Relaxed structures: Sc4Ag2CuAl

In Sc4Ag2CuAl, every Cu atom was replaced by Ni, Pd or Au. Each began in the structure of Sc4Ag2CuAl, and the atoms and the lattice relaxed within its symmetry.

Sc4Ag2CuAl (R-3m), relaxed in vdW-DF3-opt2 (Quantum ESPRESSO):
{"group": "R-3m", "cell": {"a": 4.748, "c": 23.174}, "sites": [["Ag", "6c", 0, 0, 0.2442], ["Al", "3b", 0, 0, 0.5], ["Cu", "3a", 0, 0, 0], ["Sc", "6c", 0, 0, 0.1197], ["Sc", "6c", 0, 0, 0.371]]}

Sc4Ag2CuAl (R-3m), relaxed in HSEsol+SOC (our DFT code):
{"group": "R-3m", "cell": {"a": 4.745, "c": 23.154}, "sites": [["Ag", "6c", 0, 0, 0.245], ["Al", "3b", 0, 0, 0.5], ["Cu", "3a", 0, 0, 0], ["Sc", "6c", 0, 0, 0.1203], ["Sc", "6c", 0, 0, 0.3714]]}

Sc4Ag2CuAl (R-3m), relaxed in LDA (SIESTA):
{"group": "R-3m", "cell": {"a": 4.662, "c": 22.703}, "sites": [["Ag", "6c", 0, 0, 0.2441], ["Al", "3b", 0, 0, 0.5], ["Cu", "3a", 0, 0, 0], ["Sc", "6c", 0, 0, 0.1191], ["Sc", "6c", 0, 0, 0.3705]]}

Sc4Ag2NiAl (R-3m), relaxed in PBEsol (our DFT code):
{"group": "R-3m", "cell": {"a": 4.707, "c": 22.852}, "sites": [["Ag", "6c", 0, 0, 0.2412], ["Al", "3b", 0, 0, 0.5], ["Ni", "3a", 0, 0, 0], ["Sc", "6c", 0, 0, 0.116], ["Sc", "6c", 0, 0, 0.3688]]}

Sc4Ag2NiAl (R-3m), relaxed in HSEsol+SOC (our DFT code):
{"group": "R-3m", "cell": {"a": 4.722, "c": 22.84}, "sites": [["Ag", "6c", 0, 0, 0.2419], ["Al", "3b", 0, 0, 0.5], ["Ni", "3a", 0, 0, 0], ["Sc", "6c", 0, 0, 0.1159], ["Sc", "6c", 0, 0, 0.369]]}

Sc4Ag2PdAl (R-3m), relaxed in PBEsol (our DFT code):
{"group": "R-3m", "cell": {"a": 4.74, "c": 23.192}, "sites": [["Ag", "6c", 0, 0, 0.2424], ["Al", "3b", 0, 0, 0.5], ["Pd", "3a", 0, 0, 0], ["Sc", "6c", 0, 0, 0.1198], ["Sc", "6c", 0, 0, 0.3715]]}

Sc4Ag2PdAl (R-3m), relaxed in HSEsol+SOC (our DFT code):
{"group": "R-3m", "cell": {"a": 4.753, "c": 23.21}, "sites": [["Ag", "6c", 0, 0, 0.2433], ["Al", "3b", 0, 0, 0.5], ["Pd", "3a", 0, 0, 0], ["Sc", "6c", 0, 0, 0.12], ["Sc", "6c", 0, 0, 0.3716]]}

Sc4Ag2AuAl (R-3m), relaxed in vdW-DF3-opt2 (Quantum ESPRESSO):
{"group": "R-3m", "cell": {"a": 4.788, "c": 23.512}, "sites": [["Ag", "6c", 0, 0, 0.2428], ["Al", "3b", 0, 0, 0.5], ["Au", "3a", 0, 0, 0], ["Sc", "6c", 0, 0, 0.122], ["Sc", "6c", 0, 0, 0.3731]]}

Sc4Ag2AuAl (R-3m), relaxed in HSEsol+SOC (our DFT code):
{"group": "R-3m", "cell": {"a": 4.777, "c": 23.394}, "sites": [["Ag", "6c", 0, 0, 0.2428], ["Al", "3b", 0, 0, 0.5], ["Au", "3a", 0, 0, 0], ["Sc", "6c", 0, 0, 0.1214], ["Sc", "6c", 0, 0, 0.3724]]}

Sc4Ag2AuAl (R-3m), relaxed in LDA (SIESTA):
{"group": "R-3m", "cell": {"a": 4.701, "c": 23.032}, "sites": [["Ag", "6c", 0, 0, 0.2432], ["Al", "3b", 0, 0, 0.5], ["Au", "3a", 0, 0, 0], ["Sc", "6c", 0, 0, 0.1218], ["Sc", "6c", 0, 0, 0.3728]]}
